Relaxed structures: InBi

In InBi, every Bi atom was replaced by P, As or Sb. Each began in the structure of InBi, and the atoms and the lattice relaxed within its symmetry.

InBi (P4/nmm), relaxed in PBE+D3(BJ) (VASP):
{"group": "P4/nmm", "origin": 2, "cell": {"a": 4.919, "c": 4.866}, "sites": [["Bi", "2c", 0.25, 0.25, 0.5944], ["In", "2a", 0.25, 0.75, 0]]}

InBi (P4/nmm), relaxed in r2SCAN+D4 (VASP) (doubtful: it relaxed to a cell whose proportions differ from the given one's by over 8%):
{"group": "P4/nmm", "origin": 2, "cell": {"a": 4.849, "c": 5.253}, "sites": [["Bi", "2c", 0.25, 0.25, 0.6362], ["In", "2a", 0.25, 0.75, 0]]}

InP (P4/nmm), relaxed in PBE+D3(BJ) (VASP):
{"group": "P4/nmm", "origin": 2, "cell": {"a": 4.521, "c": 4.174}, "sites": [["In", "2a", 0.25, 0.75, 0], ["P", "2c", 0.25, 0.25, 0.6533]]}

InP (P4/nmm), relaxed in LDA (CP2K):
{"group": "P4/nmm", "origin": 2, "cell": {"a": 4.471, "c": 4.204}, "sites": [["In", "2a", 0.25, 0.75, 0], ["P", "2c", 0.25, 0.25, 0.6556]]}

InAs (P4/nmm), relaxed in PBE+D3(BJ) (VASP):
{"group": "P4/nmm", "origin": 2, "cell": {"a": 4.6, "c": 4.43}, "sites": [["As", "2c", 0.25, 0.25, 0.6399], ["In", "2a", 0.25, 0.75, 0]]}

InAs (P4/nmm), relaxed in LDA (CP2K):
{"group": "P4/nmm", "origin": 2, "cell": {"a": 4.533, "c": 4.443}, "sites": [["As", "2c", 0.25, 0.25, 0.6431], ["In", "2a", 0.25, 0.75, 0]]}

InSb (P4/nmm), relaxed in PBE+D3(BJ) (VASP):
{"group": "P4/nmm", "origin": 2, "cell": {"a": 4.839, "c": 4.712}, "sites": [["In", "2a", 0.25, 0.75, 0], ["Sb", "2c", 0.25, 0.25, 0.6148]]}

InSb (P4/nmm), relaxed in r2SCAN+D4 (VASP) (doubtful: it relaxed to a cell whose proportions differ from the given one's by over 8%):
{"group": "P4/nmm", "origin": 2, "cell": {"a": 4.793, "c": 5.088}, "sites": [["In", "2a", 0.25, 0.75, 0], ["Sb", "2c", 0.25, 0.25, 0.6524]]}

InSb (P4/nmm), relaxed in LDA (CP2K):
{"group": "P4/nmm", "origin": 2, "cell": {"a": 4.762, "c": 4.83}, "sites": [["In", "2a", 0.25, 0.75, 0], ["Sb", "2c", 0.25, 0.25, 0.6321]]}

InSb (P4/nmm), held on the lattice of InBi, relaxed in PBE+D3(BJ) (VASP):
{"group": "P4/nmm", "origin": 2, "cell": {"a": 4.919, "c": 4.866}, "sites": [["In", "2a", 0.25, 0.75, 0], ["Sb", "2c", 0.25, 0.25, 0.6305]]}

InSb (P4/nmm), held on the lattice of InBi, relaxed in LDA (CP2K):
{"group": "P4/nmm", "origin": 2, "cell": {"a": 4.839, "c": 4.938}, "sites": [["In", "2a", 0.25, 0.75, 0], ["Sb", "2c", 0.25, 0.25, 0.6445]]}
